Relaxed structures: TaNbMn

In TaNbMn, every Mn atom was replaced by Ti or Fe. Each began in the structure of TaNbMn, and the atoms and the lattice relaxed within its symmetry.

TaNbMn (Imma), spin-polarized, relaxed in vdW-DF-cx (VASP):
{"group": "Imma", "cell": {"a": 5.147, "b": 5.327, "c": 6.852}, "sites": [["Mn", "4d", 0.25, 0.25, 0.75], ["Nb", "4a", 0, 0, 0], ["Ta", "4e", 0, 0.25, 0.3854]]}

TaNbTi (Imma), relaxed in r2SCAN (our DFT code):
{"group": "Imma", "cell": {"a": 5.183, "b": 5.475, "c": 7.499}, "sites": [["Nb", "4c", 0.25, 0.25, 0.25], ["Ta", "4e", 0, 0.25, 0.6288], ["Ti", "4a", 0, 0, 0]]}

TaNbTi (Imma), relaxed in HSE06 (our DFT code):
{"group": "Imma", "cell": {"a": 5.103, "b": 5.518, "c": 7.532}, "sites": [["Nb", "4d", 0.25, 0.25, 0.75], ["Ta", "4e", 0, 0.25, 0.3697], ["Ti", "4a", 0, 0, 0]]}

TaNbFe (Imma), relaxed in vdW-DF-cx (VASP):
{"group": "Imma", "cell": {"a": 5.195, "b": 5.319, "c": 6.7}, "sites": [["Fe", "4d", 0.25, 0.25, 0.75], ["Nb", "4a", 0, 0, 0], ["Ta", "4e", 0, 0.25, 0.3863]]}

TaNbFe (Imma), relaxed in HISS (our DFT code):
{"group": "Imma", "cell": {"a": 5.241, "b": 5.453, "c": 6.462}, "sites": [["Fe", "4d", 0.25, 0.25, 0.75], ["Nb", "4a", 0, 0, 0], ["Ta", "4e", 0, 0.25, 0.3931]]}

TaNbTi (Imma), held on the lattice of TaNbMn, relaxed in PBEsol (our DFT code):
{"group": "Imma", "cell": {"a": 5.128, "b": 5.258, "c": 6.897}, "sites": [["Nb", "4a", 0, 0, 0], ["Ta", "4e", 0, 0.25, 0.377], ["Ti", "4d", 0.25, 0.25, 0.75]]}

TaNbTi (Imma), held on the lattice of TaNbMn, relaxed in r2SCAN (our DFT code):
{"group": "Imma", "cell": {"a": 5.178, "b": 5.212, "c": 7.2}, "sites": [["Nb", "4a", 0, 0, 0], ["Ta", "4e", 0, 0.25, 0.3772], ["Ti", "4d", 0.25, 0.25, 0.75]]}

TaNbTi (Imma), held on the lattice of TaNbMn, relaxed in HSE06 (our DFT code) (doubtful: it relaxed to a cell whose proportions differ from the given one's by over 8%):
{"group": "Imma", "cell": {"a": 5.159, "b": 5.287, "c": 7.441}, "sites": [["Nb", "4d", 0.25, 0.25, 0.75], ["Ta", "4e", 0, 0.25, 0.3717], ["Ti", "4a", 0, 0, 0]]}
